Relaxed structures: SnAl2GeO6

In SnAl2GeO6, every Ge atom was replaced by Si or Hf. Each began in the structure of SnAl2GeO6, and the atoms and the lattice relaxed within its symmetry.

SnAl2SiO6 (R3), held on the lattice of SnAl2GeO6, relaxed in PBEsol (VASP):
{"group": "R3", "cell": {"a": 5.103, "c": 13.632}, "sites": [["Al", "3a", 0, 0, 0.4896], ["Al", "3a", 0, 0, 0.9742], ["O", "9b", 0.0014, 0.6499, 0.8939], ["O", "9b", 0.1196, 0.361, 0.0432], ["Si", "3a", 0, 0, 0.2891], ["Sn", "3a", 0, 0, 0.7425]]}
